Computed properties of Mg3RhAg2 (P-3m1)

The starting structure is a calculated one from the Alexandria database (agm005715271).

We optimised the atoms and lattice with plane-wave r2SCAN in our DFT code, keeping the symmetry. We then ran the hybrid HISS (our DFT code) on the result. For comparison we relaxed it with PBEsol (our DFT code) and the machine-learned potential MACE-MPA-0.

Computing times, on virtual CPUs of a shared AMD EPYC server
Method | k-points | One run
r2SCAN (our DFT code) | 8×8×3 | 52 s on 1 CPU
r2SCAN (VASP) | 8×8×3 | not given
PBEsol (our DFT code) | 8×8×3 | 29 s on 1 CPU
mTASK (VASP) | 8×8×3 | not given
r2SCAN+D3(BJ)-ATM (our DFT code) | 8×8×3 | 30 s on 1 CPU
HISS (our DFT code) | 8×8×3 | 46 s on 8 CPUs
HSE06 (our DFT code) | 8×8×3 | 45 s on 8 CPUs
MACE-MPA-0 | n/a | under 1 s on 1 CPU
One run is the wall time to compute the 12-atom cell from scratch, at fixed geometry with those k-points, plus any analysis of its bands, orbitals and charges, which differs between methods.

HISS tends to make a metal's bands too wide and its moments too large, so a GGA is often nearer to measurement. HISS is a doubly range-separated hybrid on PBE, with exact exchange only at middle range. The density of states is a broadened average over interpolated bands, and can be 20% or more from the value at the Fermi level itself.

Property | Method and value
Formation energy (eV/atom) | r2SCAN gives −0.307, PBEsol gives −0.308, MACE-MPA-0 gives −0.340
Volume per atom (Å³) | r2SCAN gives 16.72, PBEsol gives 16.49, MACE-MPA-0 gives 17.20
Bulk modulus (GPa) | PBEsol gives 89, MACE-MPA-0 gives 73
Density of states within 0.4 eV of E_F (states/eV per atom) | r2SCAN gives 0.31, PBEsol gives 0.33, HISS gives 0.25
Shear modulus (GPa) | PBEsol gives 38, MACE-MPA-0 gives 30
Debye temperature from elasticity (K) | PBEsol gives 316, MACE-MPA-0 gives 282
Highest phonon at Γ (cm⁻¹) | PBEsol gives 285, MACE-MPA-0 gives 247

It has no band gap in r2SCAN. It has none in HISS or HSE06 either.

At 0 K, PBEsol finds no imaginary vibration at the zone centre.

{"space_group": "P-3m1 (No. 164)", "abc_angstrom": [4.547, 4.547, 11.208], "angles": [90, 90, 120], "sites": [["Mg", "2c", 0, 0, 0.2415], ["Mg", "2d", 0.3333, 0.6667, 0.0823], ["Mg", "2d", 0.6667, 0.3333, 0.4086], ["Rh", "2d", 0.6667, 0.3333, 0.1634], ["Ag", "1a", 0, 0, 0], ["Ag", "1b", 0, 0, 0.5], ["Ag", "2d", 0.3333, 0.6667, 0.3268]]}